Crystal record: RuCuAl4 (P4/nmm)

The starting structure is that of Al2Cu (I4/mmm), with 1/2 of the Cu replaced by Ru in one ordered arrangement.

The geometry is from PBE (420 eV cutoff) under symmetry constraints. Values from the machine-learned potential PET-OMat-S follow a separate relaxation.

Computing times, on virtual CPUs of a shared Intel Xeon (Granite Rapids) server
Method | k-points | One run
PBE | 8×8×3 | 60 s on 1 CPU
r2SCAN+SOC | 8×8×3 | 11 min on 1 CPU
PET-OMat-S | n/a | under 1 s on 1 CPU
One run is the wall time to compute the 12-atom cell from scratch, at fixed geometry with those k-points, plus any analysis of its bands, orbitals and charges, which differs between methods.

The density of states is a broadened average over interpolated bands, and can be 20% or more from the value at the Fermi level itself. PBE: This metal's phonons change too much with the k-mesh or smearing to give.

The crystal is tetragonal (P4/nmm). Its primitive cell in extended XYZ format, in Å:
12
Lattice="2.9239 -2.9239 0 2.9239 2.9239 0 0 0 11.6356" pbc="T T T"
Al 4.386 0 8.725
Al 1.462 0 8.725
Al 1.462 0 5.818
Al 4.386 0 5.818
Al 4.386 0 2.911
Al 1.462 0 2.911
Al 1.462 0 0
Al 4.386 0 0
Cu 2.924 -1.462 7.234
Cu 2.924 1.462 4.402
Ru 2.924 1.462 10.186
Ru 2.924 -1.462 1.45

Method | Formation energy (eV/atom) | Volume per atom (Å³) | Bulk modulus (GPa) | Density of states within 0.4 eV of E_F (states/eV per atom)
PBE | −0.256 | 16.58 | 106 | 0.42
PET-OMat-S | −0.247 | 16.52 | n/a | n/a

It has no band gap in PBE.

At 0 K, PET-OMat-S finds almost no stiffness against one strain.